Relaxed structures: BeO

Films of BeO with (11-20) faces were cut to different thicknesses. Each has the bulk's composition, and bare surfaces. The in-plane lattice was held at the bulk's, and all atoms relaxed.

The (11-20) surface of BeO (P63mc), 5.4 Å film, relaxed in PBEsol (VASP):
16
Lattice="4.3777 0 0 0 4.6695 0 0 0 17.0439" pbc="T T F"
O 0.59 0.754 6.528
O 2.779 3.915 6.528
Be 2.095 0.608 6.718
Be 4.283 4.061 6.718
Be 0.02 1.577 7.774
O 2.746 1.552 7.827
O 0.557 3.118 7.827
Be 2.209 3.092 7.774
O 0.557 0.783 9.217
O 2.746 3.886 9.217
Be 2.209 0.758 9.27
Be 0.02 3.912 9.27
Be 4.283 1.726 10.326
Be 2.095 2.943 10.326
O 2.779 1.58 10.516
O 0.59 3.089 10.516

The (11-20) surface of BeO (P63mc), 8.1 Å film, relaxed in PBEsol (VASP):
24
Lattice="4.3777 0 0 0 4.6695 0 0 0 19.7399" pbc="T T F"
O 0.582 0.755 6.526
O 2.771 3.914 6.526
Be 2.088 0.609 6.708
Be 4.277 4.06 6.708
Be 0.017 1.571 7.791
O 2.739 1.554 7.828
O 0.55 3.115 7.828
Be 2.205 3.099 7.791
O 0.547 0.784 9.194
Be 2.202 0.776 9.213
Be 0.014 3.893 9.213
O 2.736 3.886 9.194
Be 0.014 1.559 10.527
O 2.736 1.551 10.545
O 0.547 3.118 10.545
Be 2.202 3.111 10.527
O 0.55 0.781 11.912
Be 2.205 0.764 11.949
Be 0.017 3.906 11.949
O 2.739 3.889 11.912
Be 4.277 1.725 13.032
Be 2.088 2.944 13.032
O 2.771 1.579 13.214
O 0.582 3.09 13.214

The (11-20) surface of BeO (P63mc), 10.8 Å film, relaxed in PBEsol (VASP):
32
Lattice="4.3777 0 0 0 4.6695 0 0 0 22.4359" pbc="T T F"
O 0.579 0.755 6.524
O 2.768 3.914 6.524
Be 2.085 0.61 6.706
Be 4.274 4.06 6.706
Be 0.014 1.57 7.791
O 2.735 1.554 7.826
O 0.547 3.115 7.826
Be 2.203 3.099 7.791
O 0.543 0.784 9.194
Be 2.199 0.776 9.208
Be 0.01 3.893 9.208
O 2.732 3.886 9.194
Be 0.011 1.557 10.538
O 2.735 1.556 10.544
O 0.546 3.114 10.544
Be 2.2 3.113 10.538
O 0.546 0.779 11.892
Be 2.2 0.778 11.898
Be 0.011 3.892 11.898
O 2.735 3.891 11.892
Be 0.01 1.559 13.228
O 2.732 1.551 13.242
O 0.543 3.119 13.242
Be 2.199 3.111 13.228
O 0.547 0.781 14.61
Be 2.203 0.765 14.645
Be 0.014 3.905 14.645
O 2.735 3.889 14.61
Be 4.274 1.725 15.73
Be 2.085 2.944 15.73
O 2.768 1.579 15.912
O 0.579 3.09 15.912

The (11-20) surface of BeO (P63mc), 13.5 Å film, relaxed in PBEsol (VASP):
40
Lattice="4.3777 0 0 0 4.6695 0 0 0 25.1318" pbc="T T F"
O 0.577 0.755 6.523
O 2.766 3.914 6.523
Be 2.083 0.61 6.705
Be 4.272 4.06 6.705
Be 0.012 1.57 7.791
O 2.734 1.554 7.825
O 0.545 3.115 7.825
Be 2.201 3.099 7.791
O 0.542 0.784 9.193
Be 2.197 0.776 9.207
Be 0.008 3.893 9.207
O 2.73 3.886 9.193
Be 0.009 1.556 10.539
O 2.733 1.556 10.543
O 0.544 3.113 10.543
Be 2.198 3.113 10.539
O 0.543 0.779 11.891
Be 2.197 0.778 11.893
Be 0.008 3.892 11.893
O 2.732 3.891 11.891
Be 0.008 1.557 13.239
O 2.732 1.556 13.24
O 0.543 3.114 13.24
Be 2.197 3.112 13.239
O 0.544 0.779 14.589
Be 2.198 0.778 14.593
Be 0.009 3.891 14.593
O 2.733 3.891 14.589
Be 0.008 1.559 15.925
O 2.73 1.551 15.939
O 0.542 3.119 15.939
Be 2.197 3.111 15.925
O 0.545 0.781 17.306
Be 2.201 0.765 17.341
Be 0.012 3.905 17.341
O 2.734 3.889 17.306
Be 4.272 1.725 18.427
Be 2.083 2.944 18.427
O 2.766 1.579 18.609
O 0.577 3.09 18.609
